Relaxed structures: LiScNbS4

In LiScNbS4, every Nb atom was replaced by V or Ta. Each began in the structure of LiScNbS4, and the atoms and the lattice relaxed within its symmetry.

LiScVS4 (P2/m), held on the lattice of LiScNbS4, spin-polarized, relaxed in PBEsol (VASP):
{"group": "P2/m", "cell": {"a": 6.083, "b": 3.471, "c": 6.367, "beta": 106.63}, "sites": [["Li", "1g", 0.5, 0, 0.5], ["S", "2m", 0.2404, 0, 0.7653], ["S", "2n", 0.2189, 0.5, 0.2292], ["Sc", "1e", 0.5, 0.5, 0], ["V", "1a", 0, 0, 0]]}
